Relaxed structures: AuInSn

One point defect at a time was put into AuInSn: Au vacancy (site 1 of 4); Sn interstitial. The perfect cell has 36 atoms. Its lattice was held, and the atoms relaxed.

AuInSn (Cm), relaxed in r2SCAN:
{"group": "Cm", "cell": {"a": 8.12, "b": 4.688, "c": 15.63, "beta": 99.97}, "sites": [["Au", "2a", 0.0039, 0, 0.0035], ["Au", "2a", 0.2491, 0.5, 0.2491], ["Au", "2a", 0.2493, 0, 0.7518], ["Au", "2a", 0.4977, 0, 0.4958], ["In", "2a", 0.0639, 0, 0.192], ["In", "2a", 0.3097, 0.5, 0.4317], ["In", "2a", 0.3155, 0, 0.9397], ["In", "2a", 0.4363, 0, 0.3109], ["Sn", "2a", 0.0607, 0.5, 0.685], ["Sn", "2a", 0.1848, 0, 0.5581], ["Sn", "2a", 0.1908, 0.5, 0.0653], ["Sn", "2a", 0.4383, 0.5, 0.8173]]}

AuInSn (Cm), relaxed in r2SCAN+rVV10:
{"group": "Cm", "cell": {"a": 8.073, "b": 4.661, "c": 15.54, "beta": 99.97}, "sites": [["Au", "2a", 0.0025, 0.5, 0.5045], ["Au", "2a", 0.2505, 0.5, 0.2482], ["Au", "2a", 0.2508, 0, 0.751], ["Au", "2a", 0.4962, 0.5, 0.9962], ["In", "2a", 0.0638, 0.5, 0.6894], ["In", "2a", 0.1846, 0.5, 0.0603], ["In", "2a", 0.1903, 0, 0.5684], ["In", "2a", 0.436, 0.5, 0.8078], ["Sn", "2a", 0.0615, 0, 0.1825], ["Sn", "2a", 0.3094, 0, 0.9347], ["Sn", "2a", 0.3152, 0.5, 0.4419], ["Sn", "2a", 0.4392, 0, 0.3151]]}

A neutral Au vacancy (site 1 of 4) in AuInSn (Cm), 36-atom cell, relaxed in r2SCAN:
35
Lattice="7.0318 -4.0598 0 0 8.1197 0 -2.3439 1.3533 15.3942" pbc="T T T"
In 4.801 -2.772 0.843
In 2.198 1.278 0.851
In -0.008 5.577 0.851
Sn -0.002 0.001 2.652
Sn 4.692 -0.002 2.78
Sn 2.348 4.057 2.78
Au 4.671 -2.697 3.786
Au 2.373 1.362 3.791
Au 0.007 5.383 3.791
Sn 2.316 -1.337 4.809
Sn 0.008 2.668 4.812
Sn 4.725 2.719 4.812
Sn 4.683 -2.704 6.79
Sn 2.362 1.355 6.787
Sn 0.008 5.397 6.787
Au 2.337 -1.349 7.762
Au 0.011 2.701 7.765
Au 4.698 2.7 7.765
In 0.003 -0.002 8.776
In 4.694 -0.006 8.753
In 2.352 4.057 8.753
In 2.349 -1.356 10.627
In -0.009 2.696 10.633
In 4.693 2.719 10.633
Au -0.003 0.002 11.612
Au 4.687 -0.006 11.581
Au 2.349 4.063 11.581
In 2.345 1.355 12.498
In -0.001 5.411 12.498
In 4.685 -2.705 12.641
Sn 4.672 -0.121 14.449
Sn 2.441 4.134 14.449
Sn -0.115 0.067 14.467
Au 2.339 1.37 15.343
Au -0.017 5.409 15.343

A neutral Au vacancy (site 1 of 4) in AuInSn (Cm), 36-atom cell, relaxed in PBEsol:
35
Lattice="6.9925 -4.0371 0 0 8.0743 0 -2.3308 1.3457 15.315" pbc="T T T"
In 4.757 -2.746 0.849
In 2.207 1.283 0.859
In -0.008 5.522 0.859
Sn -0.003 0.002 2.619
Sn 4.665 -0.002 2.77
Sn 2.335 4.035 2.77
Au 4.647 -2.683 3.772
Au 2.356 1.353 3.778
Au 0.007 5.358 3.778
Sn 2.302 -1.329 4.782
Sn 0.006 2.651 4.784
Sn 4.7 2.706 4.784
Sn 4.656 -2.688 6.75
Sn 2.348 1.347 6.746
Sn 0.007 5.368 6.746
Au 2.324 -1.342 7.714
Au 0.01 2.686 7.715
Au 4.671 2.685 7.715
In 0.003 -0.002 8.728
In 4.668 -0.005 8.705
In 2.338 4.034 8.705
In 2.335 -1.348 10.568
In -0.007 2.681 10.572
In 4.667 2.703 10.572
Au 4.662 -0.005 11.526
Au 2.336 4.039 11.526
Au -0.002 0.001 11.555
In 2.332 1.346 12.438
In 0 5.381 12.438
In 4.66 -2.69 12.563
Sn 4.648 -0.131 14.384
Sn -0.124 0.072 14.401
Sn 2.437 4.114 14.384
Au 2.325 1.361 15.264
Au -0.016 5.38 15.264

A neutral Au vacancy (site 1 of 4) in AuInSn (Cm), 36-atom cell, relaxed in r2SCAN+rVV10:
35
Lattice="6.9916 -4.0366 0 0 8.0732 0 -2.3305 1.3455 15.3051" pbc="T T T"
In 4.771 -2.754 0.838
In 2.189 1.273 0.844
In -0.008 5.542 0.844
Sn -0.002 0.001 2.621
Sn 4.665 -0.002 2.762
Sn 2.334 4.034 2.762
Au 4.647 -2.683 3.762
Au 2.356 1.353 3.767
Au 0.006 5.357 3.767
Sn 2.303 -1.33 4.783
Sn 0.006 2.654 4.787
Sn 4.696 2.704 4.787
Sn 4.657 -2.689 6.749
Sn 2.348 1.347 6.745
Sn 0.007 5.366 6.745
Au 2.323 -1.341 7.719
Au 0.012 2.685 7.724
Au 4.672 2.683 7.724
In 0.002 -0.001 8.727
In 4.667 -0.007 8.705
In 2.34 4.035 8.705
In 2.334 -1.347 10.569
In -0.006 2.682 10.575
In 4.666 2.701 10.575
Au -0.004 0.003 11.546
Au 4.66 -0.009 11.517
Au 2.338 4.042 11.517
In 2.332 1.347 12.421
In -0.001 5.38 12.421
In 4.659 -2.69 12.562
Sn 4.646 -0.13 14.371
Sn -0.122 0.071 14.387
Sn 2.435 4.114 14.371
Au 2.325 1.362 15.25
Au -0.017 5.379 15.25

A neutral Sn interstitial in AuInSn (Cm), 36-atom cell, relaxed in r2SCAN:
37
Lattice="7.0318 -4.0598 0 0 8.1197 0 -2.3439 1.3533 15.3942" pbc="T T T"
In 4.684 -2.704 0.827
In 2.334 1.352 0.835
In -0.004 5.423 0.835
Sn -0.004 0.002 2.673
Sn 4.696 0.007 2.732
Sn 2.342 4.049 2.732
Au 4.697 -2.712 3.649
Au 2.335 1.338 3.663
Au 0.008 5.428 3.663
Sn 2.388 -1.379 4.709
Sn -0.005 2.744 4.701
Sn 4.653 2.692 4.701
Sn 0.001 0 6.192
Sn 4.476 -2.584 6.806
Sn 2.569 1.471 6.802
Sn 0.01 5.16 6.802
Au 2.243 -1.295 7.891
Au 0.008 2.581 7.902
Au 4.801 2.762 7.902
In 4.694 -0.003 8.761
In 2.35 4.056 8.761
In 0.008 -0.005 9.108
In 2.35 -1.357 10.705
In -0.005 2.709 10.71
In 4.683 2.71 10.71
Au 4.683 0.008 11.542
Au 2.334 4.06 11.542
Au 0.006 -0.004 11.784
In 4.668 -2.695 12.423
In 2.359 1.368 12.448
In -0.005 5.393 12.448
Sn 4.682 0.007 14.356
Sn 2.335 4.061 14.356
Sn -0.003 0.002 14.499
Au 4.658 -2.689 15.251
Au 2.36 1.371 15.306
Au -0.008 5.39 15.306

A neutral Sn interstitial in AuInSn (Cm), 36-atom cell, relaxed in PBEsol:
37
Lattice="6.9925 -4.0371 0 0 8.0743 0 -2.3308 1.3457 15.315" pbc="T T T"
In 4.658 -2.689 0.85
In 2.323 1.346 0.858
In -0.004 5.389 0.858
Sn -0.003 0.002 2.656
Sn 4.665 0.006 2.731
Sn 2.327 4.031 2.731
Au 4.696 -2.711 3.677
Au 2.295 1.32 3.689
Au 0.004 5.427 3.689
Sn 2.413 -1.393 4.712
Sn 4.588 2.655 4.704
Sn -0.005 2.774 4.704
Sn 0.003 -0.002 6.022
Sn 4.478 -2.585 6.793
Sn 2.527 1.449 6.79
Sn 0.009 5.161 6.79
Au 2.233 -1.289 7.811
Au 0.006 2.567 7.819
Au 4.773 2.748 7.819
In 4.667 -0.002 8.722
In 2.336 4.033 8.722
In 0.009 -0.005 9.002
In 2.335 -1.348 10.626
In -0.005 2.692 10.628
In 4.659 2.695 10.628
Au 4.657 0.009 11.489
Au 2.321 4.037 11.489
Au 0.008 -0.004 11.688
In 4.646 -2.682 12.36
In 2.343 1.358 12.39
In -0.005 5.366 12.39
Sn 4.657 0.007 14.29
Sn 2.323 4.038 14.29
Sn -0.003 0.002 14.407
Au 4.638 -2.678 15.171
Au 2.343 1.359 15.234
Au -0.006 5.366 15.234

A neutral Sn interstitial in AuInSn (Cm), 36-atom cell, relaxed in r2SCAN+rVV10:
37
Lattice="6.9916 -4.0366 0 0 8.0732 0 -2.3305 1.3455 15.3051" pbc="T T T"
In 4.656 -2.688 0.825
In 2.319 1.345 0.832
In -0.005 5.392 0.832
Sn -0.004 0.002 2.656
Sn 4.67 0.006 2.717
Sn 2.33 4.026 2.717
Au 4.674 -2.698 3.636
Au 2.319 1.328 3.647
Au 0.009 5.401 3.647
Sn 2.38 -1.374 4.687
Sn -0.004 2.735 4.678
Sn 4.621 2.672 4.678
Sn 0.002 -0.001 6.139
Sn 4.452 -2.571 6.772
Sn 2.554 1.463 6.768
Sn 0.01 5.13 6.768
Au 2.228 -1.286 7.841
Au 0.008 2.561 7.852
Au 4.778 2.749 7.852
In 4.668 -0.002 8.709
In 2.336 4.032 8.709
In 0.009 -0.005 9.052
In 2.334 -1.347 10.643
In -0.005 2.69 10.649
In 4.659 2.696 10.649
Au 4.656 0.009 11.474
Au 2.321 4.037 11.474
Au 0.006 -0.004 11.718
In 4.64 -2.679 12.346
In 2.346 1.361 12.372
In -0.005 5.361 12.372
Sn 4.655 0.008 14.273
Sn 2.321 4.038 14.273
Sn -0.004 0.002 14.418
Au 4.63 -2.673 15.159
Au 2.346 1.364 15.215
Au -0.008 5.36 15.215
